Computed properties of Sr2CAs2ClBr (Cm)

This crystal was derived from Sr2CN2ClBr (Cm) by replacing N by As.

How was it computed?
Our DFT code relaxed the cell in HSE06, with our DFT code's soft PAW datasets, plane waves to 420 eV, Gaussian smearing of 0.02 eV. That geometry also served for rSCAN (VASP). A copy was also relaxed with r2SCAN (our DFT code).

Computing times, on virtual CPUs of a shared AMD EPYC server
Method | k-points | One run
HSE06 (our DFT code) | 7×7×4 | 2 min on 4 CPUs
r2SCAN (our DFT code) | 7×7×4 | 1.9 min on 1 CPU
rSCAN (VASP) | 7×7×4 | not given
OFR2 (VASP) | 7×7×4 | not given
DD-r2SCANH (VASP) | 4×4×2 | not given
One run is the wall time to compute the 7-atom cell from scratch, at fixed geometry with those k-points, plus any analysis of its bands, orbitals and charges, which differs between methods. One run of DD-r2SCANH (VASP) leaves out the run for its permittivity.

The cell's proportions changed by 43% as it relaxed. The formation energy's elemental references include the Br2 molecule and diamond-cubic C.

Where are the atoms?
The crystal is monoclinic (Cm). Its primitive cell in extended XYZ format, in Å:
7
Lattice="4.4421 -2.7271 -0.4875 4.4421 2.7271 -0.4875 -1.5966 0 8.8143" pbc="T T T"
C 2.474 0 1.626
As 3.761 0 0.441
As 1.194 0 2.819
Cl 7.549 0 4.335
Br 4.698 0 6.769
Sr -1.056 0 8.314
Sr 4.457 0 3.688

What is known of its stability?
At 0 K, HSE06 finds no imaginary vibration at the zone centre, though PBEsol in our DFT code finds almost no stiffness against one strain.

What does the calculation predict?
Method | Band gap (eV) | Formation energy (eV/atom) | Volume per atom (Å³) | Harmonic-mean electron mass (m_e)
HSE06 | 1.85 | −1.038 | 29.90 | n/a
r2SCAN | 1.48 | −1.186 | 29.71 | n/a
rSCAN | 1.46 | n/a | n/a | 2.421

In HSE06 the gap is indirect. The hybrid DD-r2SCANH in the program VASP disagrees on the band gap, giving 2.42 eV. LDA in the program VASP disagrees on the band gap, giving 0.91 eV. The machine-learned potential MACE-MPA-0 has no result, as it relaxes the crystal to another structure.